Relaxed structures: HfZrNbS6

One point defect at a time was put into HfZrNbS6: Zr-on-Nb antisite; Nb-on-Hf antisite. The perfect cell has 36 atoms. Its lattice was held, and the atoms relaxed.

HfZrNbS6 (P3m1), relaxed in r2SCAN+D3(BJ) (VASP):
{"group": "P3m1", "cell": {"a": 3.557, "c": 17.538}, "sites": [["Hf", "1a", 0, 0, 0.6683], ["Nb", "1a", 0, 0, 0], ["S", "1b", "1/3", "2/3", 0.0823], ["S", "1b", "1/3", "2/3", 0.4167], ["S", "1b", "1/3", "2/3", 0.7517], ["S", "1c", "2/3", "1/3", 0.2465], ["S", "1c", "2/3", "1/3", 0.5851], ["S", "1c", "2/3", "1/3", 0.9177], ["Zr", "1a", 0, 0, 0.3316]]}

A neutral Zr-on-Nb antisite in HfZrNbS6 (P3m1), 36-atom cell, relaxed in r2SCAN+D3(BJ) (VASP):
{"group": "P3m1", "cell": {"a": 7.114, "c": 17.538}, "sites": [["Hf", "1a", 0, 0, 0.668], ["Hf", "3d", 0, 0.5, 0.6678], ["Nb", "3d", 0, 0.5, 0], ["S", "1b", "1/3", "2/3", 0.2472], ["S", "1b", "1/3", "2/3", 0.5846], ["S", "1b", "1/3", "2/3", 0.9174], ["S", "1c", "2/3", "1/3", 0.0826], ["S", "1c", "2/3", "1/3", 0.4173], ["S", "1c", "2/3", "1/3", 0.7511], ["S", "3d", 0.1666, 0.3331, 0.4172], ["S", "3d", 0.1668, 0.3335, 0.7512], ["S", "3d", 0.1709, 0.3418, 0.0833], ["S", "3d", 0.3332, 0.1666, 0.5846], ["S", "3d", 0.3336, 0.1668, 0.247], ["S", "3d", 0.3418, 0.1709, 0.9166], ["Zr", "1a", 0, 0, 0.3319], ["Zr", "1a", 0, 0, 0], ["Zr", "3d", 0, 0.5, 0.3323]]}

A neutral Zr-on-Nb antisite in HfZrNbS6 (P3m1), 36-atom cell, relaxed in PBE+D3(BJ) (VASP):
{"group": "P3m1", "cell": {"a": 7.04, "c": 17.166}, "sites": [["Hf", "1a", 0, 0, 0.6681], ["Hf", "3d", 0, 0.5, 0.6677], ["Nb", "3d", 0, 0.5, 0.0002], ["S", "1b", "1/3", "2/3", 0.2437], ["S", "1b", "1/3", "2/3", 0.5811], ["S", "1b", "1/3", "2/3", 0.9146], ["S", "1c", "2/3", "1/3", 0.0859], ["S", "1c", "2/3", "1/3", 0.4202], ["S", "1c", "2/3", "1/3", 0.7545], ["S", "3d", 0.1665, 0.333, 0.42], ["S", "3d", 0.1668, 0.3336, 0.7547], ["S", "3d", 0.1711, 0.3422, 0.0866], ["S", "3d", 0.3331, 0.1665, 0.5812], ["S", "3d", 0.3338, 0.1669, 0.2436], ["S", "3d", 0.342, 0.171, 0.9139], ["Zr", "1a", 0, 0, 0.0003], ["Zr", "1a", 0, 0, 0.3315], ["Zr", "3d", 0.5, 0, 0.3321]]}

A neutral Nb-on-Hf antisite in HfZrNbS6 (P3m1), 36-atom cell, relaxed in r2SCAN+D3(BJ) (VASP):
{"group": "P3m1", "cell": {"a": 7.114, "c": 17.538}, "sites": [["Hf", "3d", 0.3333, 0.1666, 0.6684], ["Nb", "1b", "1/3", "2/3", 0.6687], ["Nb", "1b", "1/3", "2/3", 0.9997], ["Nb", "3d", 0.3329, 0.1664, 0.9994], ["S", "1a", 0, 0, 0.0818], ["S", "1a", 0, 0, 0.4174], ["S", "1a", 0, 0, 0.7518], ["S", "1c", "2/3", "1/3", 0.2469], ["S", "1c", "2/3", "1/3", 0.5851], ["S", "1c", "2/3", "1/3", 0.9171], ["S", "3d", 0.0002, 0.5001, 0.4172], ["S", "3d", 0.0057, 0.5028, 0.7516], ["S", "3d", 0.1665, 0.3331, 0.2469], ["S", "3d", 0.1668, 0.3337, 0.9171], ["S", "3d", 0.1696, 0.3391, 0.5855], ["S", "3d", 0.5002, 0.0003, 0.0817], ["Zr", "1b", "1/3", "2/3", 0.3318], ["Zr", "3d", 0.3334, 0.1667, 0.3321]]}

A neutral Nb-on-Hf antisite in HfZrNbS6 (P3m1), 36-atom cell, relaxed in PBE+D3(BJ) (VASP):
{"group": "P3m1", "cell": {"a": 7.04, "c": 17.166}, "sites": [["Hf", "3d", 0, 0.5, 0.6684], ["Nb", "1a", 0, 0, 0], ["Nb", "1a", 0, 0, 0.6685], ["Nb", "3d", 0.5001, 0.0002, 0.9996], ["S", "1b", "1/3", "2/3", 0.2436], ["S", "1b", "1/3", "2/3", 0.5817], ["S", "1b", "1/3", "2/3", 0.9141], ["S", "1c", "2/3", "1/3", 0.085], ["S", "1c", "2/3", "1/3", 0.4203], ["S", "1c", "2/3", "1/3", 0.7553], ["S", "3d", 0.1634, 0.3268, 0.7549], ["S", "3d", 0.1665, 0.3329, 0.4201], ["S", "3d", 0.1668, 0.3336, 0.085], ["S", "3d", 0.3268, 0.1634, 0.5821], ["S", "3d", 0.3328, 0.1664, 0.9143], ["S", "3d", 0.3337, 0.1668, 0.2435], ["Zr", "1a", 0, 0, 0.3316], ["Zr", "3d", 0, 0.5, 0.332]]}
